Crystal record: IrCo2Ag (P4/mmm)

This crystal was modelled from TaCo2Ag (P4/mmm; itself made from TaCo3 by substitution) by replacing Ta by Ir.

The geometry is from PBE (VASP, 450 eV cutoff) under symmetry constraints. Values from the machine-learned potential PET-OMat-S follow a separate relaxation.

Computing times, on virtual CPUs of a shared server
Method | k-points | One run
PBE (VASP) | 10×10×12 | not given
MS2 (GPAW) | 10×10×12 | 5 min on 8 CPUs
PET-OMat-S | n/a | under 1 s on 1 CPU
One run is the wall time to compute the 4-atom cell from scratch, at fixed geometry with those k-points, plus any analysis of its bands, orbitals and charges, which differs between methods.

A machine-learned potential finds that this structure, once disturbed, distorts and gains at least 54 meV per atom. The plasma energy is the unscreened one, from the bands' slopes on the Fermi surface, which was sampled on a fine grid of its own, and not on the k-mesh. It is not the plasmon's energy, which is shifted by transitions between bands. Among metals that have been measured, Drude fits to optical data mostly come within 10% of such values for simple and noble metals. They are up to about 40% lower for transition metals and their compounds, and lower still for strongly correlated ones. The mean over directions is a root mean square. Spin-orbit coupling can matter with Ir: in tests on metals with 5d elements, it lowered the plasma energy by 5% typically and 17% at most. Bulk IrCo2Ag was computed with parallel spins. At its relaxed geometry under PBE, one antiparallel start ends about 80 meV per magnetic atom higher, and no other order was tried.

data_IrCo2Ag
_symmetry_space_group_name_H-M 'P4/mmm'
_symmetry_Int_Tables_number 123
_cell_length_a 3.881
_cell_length_b 3.881
_cell_length_c 3.622
_cell_angle_alpha 90
_cell_angle_beta 90
_cell_angle_gamma 90
loop_
_atom_site_label
_atom_site_fract_x
_atom_site_fract_y
_atom_site_fract_z
Co1 0 0.5 0.5
Ag1 0.5 0.5 0
Ir1 0 0 0

Property | Method and value
Formation energy (eV/atom) | PBE gives 0.371, PET-OMat-S gives 0.368
Spin moment per atom (μB) | PBE gives 1.19
Volume per atom (Å³) | PBE gives 13.64, PET-OMat-S gives 13.65
Drude plasma energy (mean over directions), in eV | PBE gives 6.12

It has no band gap in PBE, and the states at the Fermi level are mainly Co d.

At 0 K, PBE finds no imaginary vibration at the zone centre, though PET-OMat-S finds it unstable, with imaginary vibration in a supercell of 32 atoms (down to 79i cm⁻¹). In PBE it is unstable against its elements.